In5GaAs2Bi4 (C2)

In5GaAs2Bi4 was built from In5GaAs2Sb4 (C2; itself made from InSb by substitution) by replacing Sb by Bi.

Structure relaxed by r2SCAN in our DFT code. Relaxed separately: PBEsol (our DFT code), the machine-learned potential PET-OMAD-S and the hybrid HISS (our DFT code).

Computing times, on virtual CPUs of a shared AMD EPYC server
Method | k-points | One run
r2SCAN (our DFT code) | 5×5×4 | 93 s on 2 CPUs
PBEsol (our DFT code) | 5×5×4 | 2 min on 1 CPU
r2SCAN+D3(BJ)-ATM+SOC (our DFT code) | 5×5×4 | 2.4 min on 4 CPUs
HSE06 (our DFT code) | 5×5×4 | 1.7 min on 8 CPUs
HISS (our DFT code) | 5×5×4 | 1.7 min on 8 CPUs
PET-OMAD-S | n/a | under 1 s on 1 CPU
One run is the wall time to compute the 12-atom cell from scratch, at fixed geometry with those k-points, plus any analysis of its bands, orbitals and charges, which differs between methods.

HISS tends to make a metal's bands too wide and its moments too large, so a GGA is often nearer to measurement. HISS is a doubly range-separated hybrid on PBE, with exact exchange only at middle range. The density of states is a broadened average over interpolated bands, and can be 20% or more from the value at the Fermi level itself.

data_In5GaAs2Bi4
_symmetry_space_group_name_H-M 'C2'
_symmetry_Int_Tables_number 5
_cell_length_a 14.489
_cell_length_b 6.46
_cell_length_c 9.117
_cell_angle_alpha 90
_cell_angle_beta 108.32
_cell_angle_gamma 90
loop_
_atom_site_label
_atom_site_fract_x
_atom_site_fract_y
_atom_site_fract_z
Ga1 0 0.3039 0
As1 0.0007 0.0989 0.7616
In1 0.3472 0.3468 0.1675
In2 0 0.3113 0.5
In3 0.1526 0.8484 0.3198
Bi1 0.1598 0.5622 0.0793
Bi2 0.3336 0.0861 0.4166

Formation energy (eV/atom): r2SCAN gives −0.145, PBEsol gives −0.005, PET-OMAD-S gives −0.009
Volume per atom (Å³): r2SCAN gives 33.75, PBEsol gives 33.28, PET-OMAD-S gives 33.28, HISS gives 32.90
Bulk modulus (GPa): PET-OMAD-S gives 40
Density of states within 0.4 eV of E_F (states/eV per atom): r2SCAN gives 0.07, PBEsol gives 0.11
Highest phonon at Γ (cm⁻¹): r2SCAN gives 204, PBEsol gives 205, PET-OMAD-S gives 204

It has no band gap in r2SCAN. GAM in the program VASP disagrees on the volume per atom, giving 38.02 Å³.

At 0 K, r2SCAN finds no imaginary vibration at the zone centre.